Relaxed structures: Sr2SnTiO6

In Sr2SnTiO6, every Sr atom was replaced by Mg, Ba or Pb. Each began in the structure of Sr2SnTiO6, and the atoms and the lattice relaxed within its symmetry.

Ba2SnTiO6 (Pmm2), held on the lattice of Sr2SnTiO6, relaxed in PBEsol:
{"group": "Pmm2", "cell": {"a": 3.982, "b": 7.919, "c": 4.01}, "sites": [["Ba", "2h", 0.5, 0.2432, 0.4241], ["O", "1a", 0, 0, 0.4402], ["O", "1b", 0, 0.5, 0.4288], ["O", "1c", 0.5, 0, 0.9325], ["O", "1d", 0.5, 0.5, 0.9276], ["O", "2g", 0, 0.241, 0.9335], ["Sn", "1b", 0, 0.5, 0.9283], ["Ti", "1a", 0, 0, 0.9075]]}
